Trigonal Sr3Ca3PbS8 from first principles

This crystal was built from Sr3Ca3SnS8 (R-3m) by replacing Sn by Pb.

Structure relaxed by r2SCAN in our DFT code. Also run on that structure: the hybrid HSE06 (our DFT code) and the hybrid DD-r2SCANH+SOC (our DFT code). Relaxed separately: PBEsol (our DFT code).

Computing times, on virtual CPUs of a shared AMD EPYC server
Method | k-points | One run
r2SCAN (our DFT code) | 4×4×4 | 69 s on 1 CPU
PBEsol (our DFT code) | 4×4×4 | 32 s on 1 CPU
r2SCAN+rVV10 (our DFT code) | 4×4×4 | 28 s on 1 CPU
TASK (GPAW) | 4×4×4 | not given
HSE06 (our DFT code) | 2×2×2 | 55 s on 1 CPU
DD-r2SCANH+SOC (our DFT code) | 2×2×2 | 2 min on 4 CPUs
One run is the wall time to compute the 15-atom cell from scratch, at fixed geometry with those k-points, plus any analysis of its bands, orbitals and charges, which differs between methods. One run of DD-r2SCANH+SOC (our DFT code) leaves out the run for its permittivity.

The formation energy's elemental references include the S8 molecule. DD-r2SCANH is a dielectric-dependent global hybrid on r2SCAN, whose share of exact exchange is 1/ε∞. By the cell's electronic permittivity in r2SCAN, 1/ε∞ is 19.3%.

data_Sr3Ca3PbS8
_symmetry_space_group_name_H-M 'R-3m'
_symmetry_Int_Tables_number 166
_cell_length_a 8.211
_cell_length_b 8.211
_cell_length_c 20.532
_cell_angle_alpha 90
_cell_angle_beta 90
_cell_angle_gamma 120
loop_
_atom_site_label
_atom_site_fract_x
_atom_site_fract_y
_atom_site_fract_z
S1 0 0 0.2544
S2 0.158 0.3159 0.0742
Ca1 0 0.5 0
Sr1 0 0.5 0.5
Pb1 0 0 0

Sr has 6 S at 2.98 to 2.99 Å; Ca has 6 S at 2.87 Å; Pb has 6 S at 2.71 Å.

Property | Method and value
Band gap (eV) | r2SCAN gives 0.58, HSE06 gives 1.05, PBEsol gives 0.28, DD-r2SCANH+SOC gives 1.55
Formation energy (eV/atom) | r2SCAN gives −1.995, PBEsol gives −1.758
Volume per atom (Å³) | r2SCAN gives 26.64, PBEsol gives 25.80
Bulk modulus (GPa) | PBEsol gives 48
Harmonic-mean electron mass (m_e) | r2SCAN gives 0.300
Shear modulus (GPa) | PBEsol gives 30
Debye temperature from elasticity (K) | PBEsol gives 319
Highest TO phonon at Γ (cm⁻¹) | r2SCAN gives 267, PBEsol gives 262

In r2SCAN the gap is direct; the valence edge is mainly S p; the conduction edge is mainly S p and Pb s.

At 0 K, r2SCAN finds no imaginary vibration at the zone centre.